Crystal record: Hf2Zr4CoSn2 (Amm2)

This crystal was derived from Zr6FeSn2 (P-62m) by replacing 33.3% of the Zr by Hf in an ordered pattern, then replacing Fe by Co.

The geometry is from PBEsol (420 eV cutoff) under symmetry constraints. Values from the hybrid HSE06, the machine-learned potential MACE-MPA-0 and r2SCAN follow a separate relaxation.

Computing times, on virtual CPUs of a shared AMD EPYC server
Method | k-points | One run
PBEsol | 5×5×10 | 1.9 min on 1 CPU
r2SCAN | 5×5×10 | 1.8 min on 1 CPU
HSE06 | 5×5×10 | 2.3 min on 8 CPUs
HISS | 5×5×10 | 3.4 min on 8 CPUs
MACE-MPA-0 | n/a | under 1 s on 1 CPU
One run is the wall time to compute the 9-atom cell from scratch, at fixed geometry with those k-points, plus any analysis of its bands, orbitals and charges, which differs between methods.

The properties listed below are for a state with no moment on Co. HSE06 tends to make a metal's bands too wide and its moments too large, so a GGA is often nearer to measurement. The density of states is a broadened average over interpolated bands, and can be 20% or more from the value at the Fermi level itself.

The crystal is orthorhombic, Amm2 (No. 38), with a = 3.420 Å, b = 13.668 Å, c = 7.898 Å. Its sites are Co 2a (0, 0, 0.998); Hf 4d (0, 0.3043, 0.304); Zr 2a (0, 0, 0.396), 4e (1/2, 0.1213, 0.121), 2b (1/2, 0, 0.757); Sn 4e (1/2, 0.1673, 0.500).

Property | PBEsol | HSE06 | MACE-MPA-0 | r2SCAN
Formation energy (eV/atom) | −0.445 | −0.382 | −0.400 | −0.410
Volume per atom (Å³) | 20.51 | 21.02 | 20.99 | 21.11
Bulk modulus (GPa) | 122 | n/a | 110 | 120
Density of states at E_F (states/eV per atom) | 1.00 | 0.55 | n/a | 0.86
Shear modulus (GPa) | 57 | n/a | 46 | 62
Debye temperature from elasticity (K) | 303 | n/a | 274 | 317
Highest phonon at Γ (cm⁻¹) | 214 | n/a | 175 | 213

It has no band gap in PBEsol, and the states at the Fermi level are mainly Zr d and Hf d. It has none in HSE06 or HISS either.

At 0 K, PBEsol finds no imaginary vibration at the zone centre.